Computed properties of SnGePAs (Cm)

The starting structure is that of GeP (I4mm), with half of the P replaced by As and half of the Ge replaced by Sn in one ordered arrangement.

How was it computed?
We optimised the atoms and lattice with plane-wave PBEsol, keeping the symmetry. For comparison we relaxed it with the machine-learned potential PET-OMat-S.

Computing times, on virtual CPUs of a shared Intel Xeon (Granite Rapids) server
Method | k-points | One run
PBEsol | 12×12×6 | 2.9 min on 1 CPU
r2SCAN+SOC | 12×12×6 | 9.4 min on 2 CPUs
PET-OMat-S | n/a | under 1 s on 1 CPU
One run is the wall time to compute the 4-atom cell from scratch, at fixed geometry with those k-points, plus any analysis of its bands, orbitals and charges, which differs between methods.

The density of states is a broadened average over interpolated bands, and can be 20% or more from the value at the Fermi level itself. The formation energy's elemental references include orthorhombic P.

What does the calculation predict?
Property | PBEsol | PET-OMat-S
Formation energy (eV/atom) | −0.011 | 0.049
Volume per atom (Å³) | 20.76 | 22.00
Bulk modulus (GPa) | n/a | 52
Density of states within 0.4 eV of E_F (states/eV per atom) | 0.27 | n/a

It has no band gap in PBEsol.

What is known of its stability?
At 0 K, PET-OMat-S finds no imaginary vibration in a supercell of 16 atoms.

Where are the atoms?
The crystal is monoclinic (Cm). Its primitive cell in extended XYZ format, in Å:
4
Lattice="3.4965 -1.8723 0.0482 3.4965 1.8723 0.0482 -3.0434 0 6.2995" pbc="T T T"
P 4.12 0 1.97
Ge 1.977 0 3.15
As -0.888 0 4.85
Sn -0.018 0 0.077